Relaxed structures: Ru2RhAl3

Films of Ru2RhAl3 with (10-10) faces were cut to different thicknesses. Each has the bulk's composition, and bare surfaces. Indices refer to the conventional cell of the ordered crystal (P-3m1). On the cubic axes of the simpler crystal in which Ru and Rh aren't told apart, (10-10) is of the type {211}. The in-plane lattice was held at the bulk's, and all atoms relaxed.

The (10-10) surface of Ru2RhAl3 (P-3m1), 7.3 Å film, relaxed in r2SCAN:
12
Lattice="4.2134 0 0 0 5.1561 0 0 0 19.0683" pbc="T T F"
Ru 0 0.825 6.572
Al 0 3.425 6.616
Rh 2.107 2.551 7.672
Al 2.107 5.133 7.703
Al 0 1.691 8.942
Ru 0 4.268 8.962
Ru 2.107 0.889 10.107
Al 2.107 3.465 10.126
Al 0 0.023 11.365
Rh 0 2.606 11.396
Al 2.107 1.732 12.453
Ru 2.107 4.331 12.496

The (10-10) surface of Ru2RhAl3 (P-3m1), 7.3 Å film, relaxed in PBEsol:
12
Lattice="4.2043 0 0 0 5.1471 0 0 0 19.0683" pbc="T T F"
Ru 0 0.845 6.602
Al 0 3.433 6.602
Rh 2.102 2.54 7.681
Al 2.102 5.117 7.691
Al 0 1.705 8.957
Ru 0 4.273 8.96
Ru 2.102 0.874 10.109
Al 2.102 3.442 10.111
Al 0 0.03 11.377
Rh 0 2.607 11.387
Al 2.102 1.714 12.466
Ru 2.102 4.302 12.466

The (10-10) surface of Ru2RhAl3 (P-3m1), 10.9 Å film, relaxed in r2SCAN:
18
Lattice="4.2134 0 0 0 5.1561 0 0 0 22.7093" pbc="T T F"
Ru 0 0.854 6.547
Al 0 3.442 6.608
Rh 2.107 2.555 7.673
Al 2.107 5.145 7.72
Al 0 1.689 8.928
Ru 0 4.269 8.949
Al 2.107 3.443 10.118
Ru 2.107 0.865 10.152
Al 0 0 11.355
Rh 0 2.578 11.355
Al 2.107 1.714 12.591
Ru 2.107 4.291 12.557
Ru 0 0.887 13.76
Al 0 3.467 13.782
Al 2.107 0.011 14.99
Rh 2.107 2.601 15.036
Al 0 1.714 16.102
Ru 0 4.302 16.163

The (10-10) surface of Ru2RhAl3 (P-3m1), 10.9 Å film, relaxed in PBEsol:
18
Lattice="4.2043 0 0 0 5.1471 0 0 0 22.7093" pbc="T T F"
Ru 0 0.864 6.58
Al 0 3.441 6.598
Rh 2.102 2.545 7.693
Al 2.102 5.128 7.707
Al 0 1.695 8.942
Ru 0 4.268 8.953
Al 2.102 3.429 10.121
Ru 2.102 0.854 10.155
Al 0 0 11.355
Rh 0 2.574 11.355
Al 2.102 1.718 12.588
Ru 2.102 4.293 12.554
Ru 0 0.879 13.756
Al 0 3.452 13.767
Al 2.102 0.019 15.002
Rh 2.102 2.602 15.016
Al 0 1.706 16.111
Ru 0 4.283 16.129

The (10-10) surface of Ru2RhAl3 (P-3m1), 14.6 Å film, relaxed in r2SCAN:
24
Lattice="4.2134 0 0 0 5.1561 0 0 0 26.3503" pbc="T T F"
Ru 0 0.852 6.544
Al 0 3.442 6.602
Rh 2.107 2.557 7.668
Al 2.107 5.144 7.711
Al 0 1.683 8.918
Ru 0 4.265 8.945
Ru 2.107 0.866 10.136
Al 2.107 3.441 10.121
Rh 0 2.568 11.35
Al 0 5.153 11.36
Al 2.107 1.709 12.575
Ru 2.107 4.288 12.556
Ru 0 0.868 13.794
Al 0 3.447 13.776
Al 2.107 0.003 14.99
Rh 2.107 2.588 15
Al 0 1.715 16.229
Ru 0 4.29 16.214
Ru 2.107 0.891 17.405
Al 2.107 3.473 17.433
Al 0 0.012 18.639
Rh 0 2.599 18.683
Al 2.107 1.715 19.748
Ru 2.107 4.304 19.807

The (10-10) surface of Ru2RhAl3 (P-3m1), 14.6 Å film, relaxed in PBEsol:
24
Lattice="4.2043 0 0 0 5.1471 0 0 0 26.3503" pbc="T T F"
Ru 0 0.868 6.58
Al 0 3.446 6.597
Rh 2.102 2.554 7.69
Al 2.102 5.134 7.704
Al 0 1.696 8.938
Ru 0 4.27 8.952
Ru 2.102 0.853 10.146
Al 2.102 3.428 10.126
Rh 0 2.564 11.358
Al 0 5.142 11.361
Al 2.102 1.712 12.573
Ru 2.102 4.287 12.559
Ru 0 0.861 13.792
Al 0 3.436 13.777
Al 2.102 0.005 14.989
Rh 2.102 2.583 14.992
Al 0 1.719 16.224
Ru 0 4.294 16.205
Ru 2.102 0.877 17.398
Al 2.102 3.451 17.412
Al 0 0.013 18.647
Rh 0 2.593 18.66
Al 2.102 1.701 19.753
Ru 2.102 4.279 19.77

The (10-10) surface of Ru2RhAl3 (P-3m1), 18.2 Å film, relaxed in r2SCAN:
30
Lattice="4.2134 0 0 0 5.1561 0 0 0 29.9913" pbc="T T F"
Ru 0 0.847 6.546
Al 0 3.437 6.602
Rh 2.107 2.551 7.666
Al 2.107 5.138 7.706
Al 0 1.685 8.92
Ru 0 4.265 8.945
Ru 2.107 0.864 10.133
Al 2.107 3.44 10.117
Rh 0 2.568 11.347
Al 0 5.149 11.357
Al 2.107 1.704 12.571
Ru 2.107 4.286 12.552
Ru 0 0.868 13.781
Al 0 3.445 13.778
Al 2.107 0 14.996
Rh 2.107 2.578 14.996
Al 0 1.711 16.213
Ru 0 4.288 16.21
Ru 2.107 0.87 17.439
Al 2.107 3.452 17.421
Al 0 0.007 18.634
Rh 0 2.588 18.644
Al 2.107 1.716 19.874
Ru 2.107 4.293 19.859
Ru 0 0.891 21.046
Al 0 3.472 21.072
Al 2.107 0.018 22.285
Rh 2.107 2.605 22.325
Al 0 1.72 23.389
Ru 0 4.309 23.445

The (10-10) surface of Ru2RhAl3 (P-3m1), 18.2 Å film, relaxed in PBEsol:
30
Lattice="4.2043 0 0 0 5.1471 0 0 0 29.9913" pbc="T T F"
Ru 0 0.86 6.586
Al 0 3.439 6.6
Rh 2.102 2.542 7.692
Al 2.102 5.122 7.703
Al 0 1.694 8.944
Ru 0 4.267 8.956
Ru 2.102 0.851 10.144
Al 2.102 3.425 10.127
Rh 0 2.564 11.359
Al 0 5.139 11.364
Al 2.102 1.707 12.574
Ru 2.102 4.285 12.56
Ru 0 0.862 13.785
Al 0 3.435 13.781
Al 2.102 0 14.996
Rh 2.102 2.574 14.996
Al 0 1.712 16.21
Ru 0 4.285 16.207
Ru 2.102 0.863 17.432
Al 2.102 3.44 17.417
Al 0 0.008 18.628
Rh 0 2.583 18.633
Ru 2.102 4.296 19.847
Al 2.102 1.722 19.864
Ru 0 0.88 21.035
Al 0 3.453 21.047
Al 2.102 0.025 22.288
Rh 2.102 2.605 22.3
Al 0 1.708 23.391
Ru 0 4.287 23.405
